Crystal record: Ag2SiO3 (Cmcm)

This crystal was built from Li2SiO3 (Cmc21) by replacing Li by Ag.

Our DFT code relaxed the cell in PBE, with our DFT code's soft PAW datasets, plane waves to 420 eV, Gaussian smearing of 0.02 eV. That geometry also served for the hybrid HSE03 (VASP). A copy was also relaxed with the machine-learned potential SevenNet-l3i5 and r2SCAN+rVV10 (our DFT code).

Computing times, on virtual CPUs of a shared Intel Xeon (Granite Rapids) server
Method | k-points | One run
PBE (our DFT code) | 6×6×6 | 2.8 min on 1 CPU
r2SCAN+rVV10 (our DFT code) | 6×6×6 | 76 s on 2 CPUs
HSE03 (VASP) | 3×3×3 | not given
SevenNet-l3i5 | n/a | under 1 s on 1 CPU
One run is the wall time to compute the 12-atom cell from scratch, at fixed geometry with those k-points, plus any analysis of its bands, orbitals and charges, which differs between methods.

An atom moved by 1.4 Å as the cell relaxed, so its bonds may not be those that it was built with.

The crystal is orthorhombic (Cmcm). Its primitive cell in POSCAR format:
Ag2SiO3
1.0
4.8791 -3.4157 0
4.8791 3.4157 0
0 0 5.5477
Ag O Si
4 6 2
Direct
0.6526 0.6526 0.3409
0.3474 0.3474 0.8409
0.6526 0.6526 0.8409
0.3474 0.3474 0.3409
0 0 0.8409
0.1142 0.5989 0.0909
0.4011 0.8858 0.0909
0 0 0.3409
0.5989 0.1142 0.5909
0.8858 0.4011 0.5909
0.1305 0.8695 0.0909
0.8695 0.1305 0.5909

Si has 4 O at 1.65 Å.

Property | PBE | HSE03 | SevenNet-l3i5 | r2SCAN+rVV10
Band gap (eV) | 1.03 | 2.14 | n/a | 1.27
Formation energy (eV/atom) | −1.371 | n/a | −1.384 | −1.557
Volume per atom (Å³) | 15.41 | n/a | 15.47 | 13.97
Bulk modulus (GPa) | n/a | n/a | n/a | 88
Harmonic-mean electron mass (m_e) | 0.648 | n/a | n/a | 0.694
Harmonic-mean hole mass (m_e) | 1.16 | n/a | n/a | 1.21

In PBE the gap is direct; the valence edge is mainly O p and Ag d.

At 0 K, PBE finds almost no stiffness against one strain, though r2SCAN+rVV10 finds no imaginary vibration at the zone centre.